Relaxed structures: GeSiC2

In GeSiC2, every Ge atom was replaced by Ti or Zr. Each began in the structure of GeSiC2, and the atoms and the lattice relaxed within its symmetry.

GeSiC2 (R3m), relaxed in r2SCAN (VASP):
{"group": "R3m", "cell": {"a": 3.153, "c": 16.17}, "sites": [["C", "3a", 0, 0, 0.5148], ["C", "3a", 0, 0, 0.6137], ["Ge", "3a", 0, 0, 0.1353], ["Si", "3a", 0, 0, 0.9863]]}

TiSiC2 (R3m), unstable to distortion according to a learned potential, relaxed in r2SCAN (VASP):
{"group": "R3m", "cell": {"a": 3.16, "c": 17.366}, "sites": [["C", "3a", 0, 0, 0.5201], ["C", "3a", 0, 0, 0.6084], ["Si", "3a", 0, 0, 0.9835], ["Ti", "3a", 0, 0, 0.1381]]}

TiSiC2 (R3m), unstable to distortion according to a learned potential, relaxed in PBEsol (VASP):
{"group": "R3m", "cell": {"a": 3.131, "c": 17.394}, "sites": [["C", "3a", 0, 0, 0.5209], ["C", "3a", 0, 0, 0.6078], ["Si", "3a", 0, 0, 0.9838], ["Ti", "3a", 0, 0, 0.1375]]}

ZrSiC2 (R3m), unstable to distortion according to a learned potential, relaxed in r2SCAN (VASP):
{"group": "R3m", "cell": {"a": 3.274, "c": 18.237}, "sites": [["C", "3a", 0, 0, 0.3917], ["C", "3a", 0, 0, 0.4758], ["Si", "3a", 0, 0, 0.019], ["Zr", "3a", 0, 0, 0.8635]]}

ZrSiC2 (R3m), unstable to distortion according to a learned potential, relaxed in PBEsol (VASP):
{"group": "R3m", "cell": {"a": 3.239, "c": 18.242}, "sites": [["C", "3a", 0, 0, 0.392], ["C", "3a", 0, 0, 0.4748], ["Si", "3a", 0, 0, 0.0189], ["Zr", "3a", 0, 0, 0.8644]]}

TiSiC2 (R3m), held on the lattice of GeSiC2, relaxed in r2SCAN (VASP):
{"group": "R3m", "cell": {"a": 3.153, "c": 16.172}, "sites": [["C", "3a", 0, 0, 0.5169], ["C", "3a", 0, 0, 0.6104], ["Si", "3a", 0, 0, 0.9846], ["Ti", "3a", 0, 0, 0.1381]]}

TiSiC2 (R3m), held on the lattice of GeSiC2, relaxed in PBEsol (VASP):
{"group": "R3m", "cell": {"a": 3.148, "c": 16.154}, "sites": [["C", "3a", 0, 0, 0.5172], ["C", "3a", 0, 0, 0.6099], ["Si", "3a", 0, 0, 0.9849], ["Ti", "3a", 0, 0, 0.1381]]}
